Relaxed structures: Zr2PtS2Se4

In Zr2PtS2Se4, every Pt atom was replaced by Ti, Hf or W. Each began in the structure of Zr2PtS2Se4, and the atoms and the lattice relaxed within its symmetry.

Zr2PtS2Se4 (P3m1), relaxed in r2SCAN+rVV10 (our DFT code):
{"group": "P3m1", "cell": {"a": 3.708, "c": 17.503}, "sites": [["Pt", "1a", 0, 0, 0.6696], ["S", "1b", "1/3", "2/3", 0.428], ["S", "1b", "1/3", "2/3", 0.7364], ["Se", "1b", "1/3", "2/3", 0.0811], ["Se", "1c", "2/3", "1/3", 0.2546], ["Se", "1c", "2/3", "1/3", 0.5961], ["Se", "1c", "2/3", "1/3", 0.8977], ["Zr", "1a", 0, 0, 0.3474], ["Zr", "1a", 0, 0, 0.9892]]}

Zr2PtS2Se4 (P3m1), relaxed in LDA (SIESTA):
{"group": "P3m1", "cell": {"a": 3.654, "c": 16.677}, "sites": [["Pt", "1a", 0, 0, 0.6729], ["S", "1b", "1/3", "2/3", 0.4328], ["S", "1b", "1/3", "2/3", 0.7425], ["Se", "1b", "1/3", "2/3", 0.0843], ["Se", "1c", "2/3", "1/3", 0.2497], ["Se", "1c", "2/3", "1/3", 0.5921], ["Se", "1c", "2/3", "1/3", 0.8903], ["Zr", "1a", 0, 0, 0.3478], ["Zr", "1a", 0, 0, 0.9876]]}

Zr2TiS2Se4 (P3m1), relaxed in r2SCAN+rVV10 (our DFT code):
{"group": "P3m1", "cell": {"a": 3.675, "c": 18.101}, "sites": [["S", "1b", "1/3", "2/3", 0.4212], ["S", "1b", "1/3", "2/3", 0.74], ["Se", "1b", "1/3", "2/3", 0.0842], ["Se", "1c", "2/3", "1/3", 0.2522], ["Se", "1c", "2/3", "1/3", 0.5878], ["Se", "1c", "2/3", "1/3", 0.9053], ["Ti", "1a", 0, 0, 0.6716], ["Zr", "1a", 0, 0, 0.3429], ["Zr", "1a", 0, 0, 0.9948]]}

Zr2TiS2Se4 (P3m1), relaxed in rVV10 (our DFT code):
{"group": "P3m1", "cell": {"a": 3.706, "c": 18.077}, "sites": [["S", "1b", "1/3", "2/3", 0.4226], ["S", "1b", "1/3", "2/3", 0.741], ["Se", "1b", "1/3", "2/3", 0.0859], ["Se", "1c", "2/3", "1/3", 0.2508], ["Se", "1c", "2/3", "1/3", 0.586], ["Se", "1c", "2/3", "1/3", 0.9034], ["Ti", "1a", 0, 0, 0.6721], ["Zr", "1a", 0, 0, 0.3437], ["Zr", "1a", 0, 0, 0.9946]]}

Zr2TiS2Se4 (P3m1), relaxed in LDA (SIESTA):
{"group": "P3m1", "cell": {"a": 3.599, "c": 17.386}, "sites": [["S", "1b", "1/3", "2/3", 0.4256], ["S", "1b", "1/3", "2/3", 0.7437], ["Se", "1b", "1/3", "2/3", 0.0894], ["Se", "1c", "2/3", "1/3", 0.2475], ["Se", "1c", "2/3", "1/3", 0.5829], ["Se", "1c", "2/3", "1/3", 0.9006], ["Ti", "1a", 0, 0, 0.6718], ["Zr", "1a", 0, 0, 0.3434], ["Zr", "1a", 0, 0, 0.995]]}

Zr2HfS2Se4 (P3m1), relaxed in rVV10 (our DFT code):
{"group": "P3m1", "cell": {"a": 3.77, "c": 18.22}, "sites": [["Hf", "1a", 0, 0, 0.6701], ["S", "1b", "1/3", "2/3", 0.4177], ["S", "1b", "1/3", "2/3", 0.7458], ["Se", "1b", "1/3", "2/3", 0.0869], ["Se", "1c", "2/3", "1/3", 0.2505], ["Se", "1c", "2/3", "1/3", 0.581], ["Se", "1c", "2/3", "1/3", 0.909], ["Zr", "1a", 0, 0, 0.3411], ["Zr", "1a", 0, 0, 0.9979]]}

Zr2HfS2Se4 (P3m1), relaxed in LDA (SIESTA):
{"group": "P3m1", "cell": {"a": 3.662, "c": 17.574}, "sites": [["Hf", "1a", 0, 0, 0.6698], ["S", "1b", "1/3", "2/3", 0.4204], ["S", "1b", "1/3", "2/3", 0.7476], ["Se", "1b", "1/3", "2/3", 0.0899], ["Se", "1c", "2/3", "1/3", 0.2478], ["Se", "1c", "2/3", "1/3", 0.5786], ["Se", "1c", "2/3", "1/3", 0.9066], ["Zr", "1a", 0, 0, 0.3411], ["Zr", "1a", 0, 0, 0.9983]]}

Zr2WS2Se4 (P3m1), unstable to distortion according to a learned potential, relaxed in rVV10 (our DFT code):
{"group": "P3m1", "cell": {"a": 3.653, "c": 18.17}, "sites": [["S", "1b", "1/3", "2/3", 0.424], ["S", "1b", "1/3", "2/3", 0.7447], ["Se", "1b", "1/3", "2/3", 0.0864], ["Se", "1c", "2/3", "1/3", 0.2501], ["Se", "1c", "2/3", "1/3", 0.5838], ["Se", "1c", "2/3", "1/3", 0.902], ["W", "1a", 0, 0, 0.6713], ["Zr", "1a", 0, 0, 0.3434], ["Zr", "1a", 0, 0, 0.9943]]}

Zr2WS2Se4 (P3m1), unstable to distortion according to a learned potential, relaxed in LDA (SIESTA):
{"group": "P3m1", "cell": {"a": 3.544, "c": 17.483}, "sites": [["S", "1b", "1/3", "2/3", 0.4271], ["S", "1b", "1/3", "2/3", 0.7482], ["Se", "1b", "1/3", "2/3", 0.0892], ["Se", "1c", "2/3", "1/3", 0.2467], ["Se", "1c", "2/3", "1/3", 0.5811], ["Se", "1c", "2/3", "1/3", 0.8981], ["W", "1a", 0, 0, 0.6725], ["Zr", "1a", 0, 0, 0.3432], ["Zr", "1a", 0, 0, 0.9939]]}

Zr2HfS2Se4 (P3m1), held on the lattice of Zr2PtS2Se4, relaxed in r2SCAN+rVV10 (our DFT code):
{"group": "P3m1", "cell": {"a": 3.708, "c": 17.508}, "sites": [["Hf", "1a", 0, 0, 0.6698], ["S", "1b", "1/3", "2/3", 0.4202], ["S", "1b", "1/3", "2/3", 0.7479], ["Se", "1b", "1/3", "2/3", 0.0887], ["Se", "1c", "2/3", "1/3", 0.2486], ["Se", "1c", "2/3", "1/3", 0.5792], ["Se", "1c", "2/3", "1/3", 0.9069], ["Zr", "1a", 0, 0, 0.3409], ["Zr", "1a", 0, 0, 0.9978]]}

Zr2HfS2Se4 (P3m1), held on the lattice of Zr2PtS2Se4, relaxed in rVV10 (our DFT code):
{"group": "P3m1", "cell": {"a": 3.756, "c": 17.432}, "sites": [["Hf", "1a", 0, 0, 0.6701], ["S", "1b", "1/3", "2/3", 0.4212], ["S", "1b", "1/3", "2/3", 0.7488], ["Se", "1b", "1/3", "2/3", 0.0901], ["Se", "1c", "2/3", "1/3", 0.2475], ["Se", "1c", "2/3", "1/3", 0.5776], ["Se", "1c", "2/3", "1/3", 0.9054], ["Zr", "1a", 0, 0, 0.3416], ["Zr", "1a", 0, 0, 0.9977]]}

Zr2HfS2Se4 (P3m1), held on the lattice of Zr2PtS2Se4, relaxed in LDA (SIESTA):
{"group": "P3m1", "cell": {"a": 3.654, "c": 16.669}, "sites": [["Hf", "1a", 0, 0, 0.67], ["S", "1b", "1/3", "2/3", 0.4245], ["S", "1b", "1/3", "2/3", 0.7512], ["Se", "1b", "1/3", "2/3", 0.0933], ["Se", "1c", "2/3", "1/3", 0.2445], ["Se", "1c", "2/3", "1/3", 0.575], ["Se", "1c", "2/3", "1/3", 0.9022], ["Zr", "1a", 0, 0, 0.3416], ["Zr", "1a", 0, 0, 0.9977]]}
